Magnetic moments of BaSr3V2O9 (P63/mmc)

The starting structure is that of Ba3SrNb2O9 (P63/mmc), with Nb replaced by V, Sr replaced by Ba, and Ba replaced by Sr.

Method
VASP relaxed the atoms and the lattice in PBE+U, with PBE PAW potentials (O, V_pv, Sr_sv, Ba_sv_GW), a 520 eV cutoff, Gaussian smearing of 0.05 eV, U = 3.25 eV on V d and 5×5×2 k-points along the computed cell's own vectors. r2SCAN was run once at that geometry, with no U, from the same starting spins. The spins are collinear and spin–orbit coupling is left out, so no moment has an orbital part. An atom's moment is the part within a sphere round it, so the atoms' moments needn't add up to the cell's.

Computing times, on virtual CPUs of a shared Intel Xeon server
Method | k-points | Work | Runs | Total CPU time
PBE+U (VASP) | 5×5×2 | 1 cell of 30 atoms, relaxed | 4 | 4.4 h
r2SCAN (VASP) | 5×5×2 | 1 cell of 30 atoms, fixed geometry | 1 | 1.9 h
A total includes any relaxation, mostly from another method's geometry, and further runs for band edges, spin states, other properties or references, whose cells and meshes can differ.

A machine-learned potential finds that the relaxed structure, once disturbed, distorts and gains about 19 meV per atom or more. The PBE+U formation energy is against the pure elements, each relaxed by the same method but with no U on V. It includes the fitted corrections of Wang et al. (2021) that the Materials Project uses: −0.687 eV for each O and −1.700 eV for each V. In a test on known compounds, such values lay typically 0.05 eV per atom from measured enthalpies, and over 0.18 in one case of ten. It doesn't show whether the crystal is stable against other compounds.

Results
Property | Method and value
Net spin moment of the 30-atom cell | PBE+U gives 0.00 μB, r2SCAN gives 0.00 μB
Formation energy | PBE+U gives −2.906 eV/atom
Volume | PBE+U gives 15.86 Å³ per atom

In PBE+U the state given has no atom with a moment of 0.1 μB or more, and a gap at the computed k-points. Its spins started with sizes of 3 μB on V. The crystal was first relaxed from a start with parallel spins, and two other patterns of signs were then tried at that geometry. Both ended with much the same moments as the first. An order that wasn't tried may lie lower. The relaxation kept the symmetry of the atoms and their starting spins. Any distortions of under 0.02 Å were then averaged out.

Structure
The crystal is hexagonal (P63/mmc). Its 30-atom cell in extended XYZ format, in Å:
30
Lattice="5.7 0 0 -2.85 4.9364 0 0 0 16.9108" pbc="T T T"
O 4.159 2.401 12.683
O 0 4.803 4.228
O 1.309 2.535 4.228
O 1.541 2.401 12.683
O 2.85 0.133 12.683
O -1.309 2.535 4.228
O 1.483 0.856 14.942
O 0 1.712 6.487
O -1.367 4.08 6.487
O 4.217 0.856 14.942
O 2.85 3.224 14.942
O 1.367 4.08 1.969
O 0 1.712 1.969
O 1.367 4.08 6.487
O -1.367 4.08 1.969
O 4.217 0.856 10.424
O 1.483 0.856 10.424
O 2.85 3.224 10.424
V 2.85 1.645 11.235
V 0 3.291 2.779
V 0 3.291 5.676
V 2.85 1.645 14.132
Sr 0 0 12.683
Sr 0 0 4.228
Sr 2.85 1.645 5.967
Sr 0 3.291 14.422
Sr 0 3.291 10.944
Sr 2.85 1.645 2.489
Ba 0 0 8.455
Ba 0 0 0

Spin moments in μB, in the same order of atoms:
PBE+U: 0.00 0.00 0.00 0.00 0.00 0.00 0.00 0.00 0.00 0.00 0.00 0.00 0.00 0.00 0.00 0.00 0.00 0.00 0.00 0.00 0.00 0.00 0.00 0.00 0.00 0.00 0.00 0.00 0.00 0.00
r2SCAN: 0.00 0.00 0.00 0.00 0.00 0.00 0.00 0.00 0.00 0.00 0.00 0.00 0.00 0.00 0.00 0.00 0.00 0.00 0.00 0.00 0.00 0.00 0.00 0.00 0.00 0.00 0.00 0.00 0.00 0.00